Relaxed structures: AlBP2

One point defect at a time was put into AlBP2: B vacancy; Al vacancy; Li interstitial. The perfect cell has 28 atoms. Its lattice was held, and the atoms relaxed.

A neutral B vacancy in AlBP2 (R3m), 28-atom cell, relaxed in PBEsol (GPAW):
{"group": "R3", "cell": {"a": 9.276, "c": 17.877}, "sites": [["Al", "3a", 0, 0, 0.3641], ["Al", "9b", 0.0377, 0.1898, 0.0301], ["Al", "9b", 0.15, 0.7322, 0.3592], ["B", "9b", 0.048, 0.238, 0.5308], ["B", "9b", 0.1439, 0.7119, 0.8637], ["P", "3a", 0, 0, 0.4983], ["P", "3a", 0, 0, 0.872], ["P", "9b", 0.0461, 0.2377, 0.1627], ["P", "9b", 0.0673, 0.2569, 0.6409], ["P", "9b", 0.1257, 0.7187, 0.4912], ["P", "9b", 0.1485, 0.7328, 0.9736]]}

A neutral Li interstitial in AlBP2 (R3m), 28-atom cell, relaxed in PBEsol (GPAW):
{"group": "R3", "cell": {"a": 9.276, "c": 17.877}, "sites": [["Al", "3a", 0, 0, 0.2181], ["Al", "9b", 0.0464, 0.2379, 0.8794], ["Al", "9b", 0.1452, 0.7155, 0.214], ["B", "3a", 0, 0, 0.7135], ["B", "9b", 0.05, 0.2379, 0.3803], ["B", "9b", 0.1355, 0.716, 0.7122], ["Li", "3a", 0, 0, 0.0818], ["P", "3a", 0, 0, 0.3482], ["P", "3a", 0, 0, 0.8232], ["P", "9b", 0.0489, 0.2382, 0.4897], ["P", "9b", 0.0496, 0.2462, 0.0107], ["P", "9b", 0.1413, 0.7136, 0.8234], ["P", "9b", 0.1453, 0.716, 0.346]]}
